Orthorhombic YSc3BiTe3 from first principles

YSc3BiTe3 was modelled from Sc4BiTe3 (Cmmm) by replacing 25% of the Sc by Y in an ordered pattern.

Structure relaxed by r2SCAN in our DFT code. Relaxed separately: PBEsol (our DFT code) and the machine-learned potential PET-MAD-S 1.6.

Computing times, on virtual CPUs of a shared AMD EPYC server
Method | k-points | One run
r2SCAN (our DFT code) | 6×6×10 | 2.1 min on 1 CPU
PBEsol (our DFT code) | 6×6×10 | 2 min on 1 CPU
LAK (VASP) | 6×6×10 | not given
PET-MAD-S 1.6 | n/a | under 1 s on 1 CPU
One run is the wall time to compute the 8-atom cell from scratch, at fixed geometry with those k-points, plus any analysis of its bands, orbitals and charges, which differs between methods.

The density of states is a broadened average over interpolated bands, and can be 20% or more from the value at the Fermi level itself.

Formation energy (eV/atom): r2SCAN gives −1.243, PBEsol gives −1.109, PET-MAD-S 1.6 gives −1.253
Volume per atom (Å³): r2SCAN gives 26.97, PBEsol gives 25.86, PET-MAD-S 1.6 gives 26.92
Bulk modulus (GPa): r2SCAN gives 64, PBEsol gives 68
Density of states within 0.4 eV of E_F (states/eV per atom): r2SCAN gives 0.68, PBEsol gives 0.64
Shear modulus (GPa): r2SCAN gives 33
Debye temperature from elasticity (K): r2SCAN gives 255

It has no band gap in r2SCAN, and the states at the Fermi level are mainly Sc d.

At 0 K, PBEsol finds no imaginary vibration at the zone centre, though PET-MAD-S 1.6 finds it unstable, with imaginary vibration at the zone centre (down to 28i cm⁻¹). Its r2SCAN energy of mixing from Sc4BiTe3 and Y4BiTe3 in the Cmmm structure is +10 meV/atom.

The crystal is orthorhombic (Amm2). Its primitive cell in fractional coordinates:
a, b, c = 7.342, 7.342, 4.242 Å; α, β, γ = 90°, 90°, 109.37°
Y 0.2497 0.2497 0.5
Sc 0.7493 0.7493 0.5
Sc 0.7508 0.2503 0
Sc 0.2503 0.7508 0
Te 0.5095 0.5095 0
Te 0.9955 0.5053 0.5
Te 0.5053 0.9955 0.5
Bi 0.9896 0.9896 0